Computed properties of Pb6S5Se (P-6m2)

This crystal was built from Cd6S5Se (P3m1; itself made from CdS by substitution) by replacing Cd by Pb.

How was it computed?
PBEsol: plane-wave DFT (VASP), gave the structure
PET-MAD-S 1.6: machine-learned potential, relaxed for itself
r2SCAN: meta-GGA DFT (GPAW), at the PBEsol geometry

Computing times, on virtual CPUs of a shared server
Method | k-points | One run
PBEsol (VASP) | 6×6×1 | not given
r2SCAN (GPAW) | 6×6×1 | 10 min on 2 CPUs
PET-MAD-S 1.6 | n/a | under 1 s on 1 CPU
One run is the wall time to compute the 12-atom cell from scratch, at fixed geometry with those k-points, plus any analysis of its bands, orbitals and charges, which differs between methods.

The cell's proportions changed by 38% as it relaxed. A machine-learned potential finds that this structure, once disturbed, distorts and gains at least 76 meV per atom. Spin-orbit coupling is left out of the properties listed below, though the crystal holds Pb. The formation energy's elemental references include the S8 molecule.

Where are the atoms?
{"space_group": "P-6m2 (No. 187)", "abc_angstrom": [5.002, 5.002, 17.661], "angles": [90, 90, 120], "sites": [["S", "2g", 0, 0, 0.335], ["S", "1d", 0.3333, 0.6667, 0.5], ["S", "2h", 0.3333, 0.6667, 0.1681], ["Se", "1a", 0, 0, 0], ["Pb", "1b", 0, 0, 0.5], ["Pb", "2h", 0.3333, 0.6667, 0.334], ["Pb", "2g", 0, 0, 0.1707], ["Pb", "1c", 0.3333, 0.6667, 0]]}

What does the calculation predict?
Property | Method and value
Band gap (eV) | PBEsol gives 1.18, r2SCAN gives 1.50
Formation energy (eV/atom) | PBEsol gives −0.447, PET-MAD-S 1.6 gives −0.571
Volume per atom (Å³) | PBEsol gives 31.89, PET-MAD-S 1.6 gives 33.05
Harmonic-mean electron mass (m_e) | PBEsol gives 0.269

In PBEsol the gap is direct; the valence edge is mainly Se p, S p and Pb s; the conduction edge is mainly Pb p. mBJ in the program VASP has no result, as it failed a test of convergence.

What is known of its stability?
At 0 K, PET-MAD-S 1.6 finds it unstable against strain.